Monoclinic ZnRh2Se4 from first principles

ZnRh2Se4 was modelled from CoRh2Se4 (C2/m) by replacing Co by Zn.

Method
VASP relaxed the cell in r2SCAN, with PBE PAW potentials (Zn, Se, Rh_pv), a 500 eV cutoff, Gaussian smearing of 0.1 eV. A copy was also relaxed with PBEsol (VASP) and the machine-learned potential SevenNet-l3i5.

Computing times, on virtual CPUs of a shared Intel Xeon server
Method | k-points | One run
r2SCAN (VASP) | 10×10×7 | not given
PBEsol (VASP) | 10×10×7 | not given
SevenNet-l3i5 | n/a | under 1 s on 1 CPU
PBEsol+DMFT (w2dynamics) | 10×10×6 | 14 min on 8 CPUs
One run is the wall time to compute the 7-atom cell from scratch, at fixed geometry with those k-points, plus any analysis of its bands, orbitals and charges, which differs between methods. DMFT's k-points and times are for primitive cells, which can have fewer atoms, and one run covers its bands and all the iterations of its loop.

Structure
data_ZnRh2Se4
_symmetry_space_group_name_H-M 'C2/m'
_symmetry_Int_Tables_number 12
_cell_length_a 12.661
_cell_length_b 3.735
_cell_length_c 6.657
_cell_angle_alpha 90
_cell_angle_beta 119.62
_cell_angle_gamma 90
loop_
_atom_site_label
_atom_site_fract_x
_atom_site_fract_y
_atom_site_fract_z
Zn1 0 0 0
Se1 0.1389 0 0.4831
Se2 0.3693 0 0.0432
Rh1 0.2478 0 0.2573

Stability
At 0 K, SevenNet-l3i5 finds no imaginary vibration in a supercell of 56 atoms.

Properties
Method | Formation energy (eV/atom) | Volume per atom (Å³) | Bulk modulus (GPa)
r2SCAN | −0.494 | 19.55 | n/a
PBEsol | −0.414 | 18.86 | n/a
SevenNet-l3i5 | −0.417 | 19.98 | 65

It has no band gap in r2SCAN. Dynamical mean-field theory (PBEsol+DMFT in w2dynamics; U = 4.5 eV and J = 0.67 eV on Rh d; a static U of 3 eV on Se p) describes the paramagnet at 600 K. Such results depend on U and J, and some true Mott insulators stay metals. The paramagnet is a semimetal, or has a gap too narrow to survive at this temperature. It has no large unscreened d moment.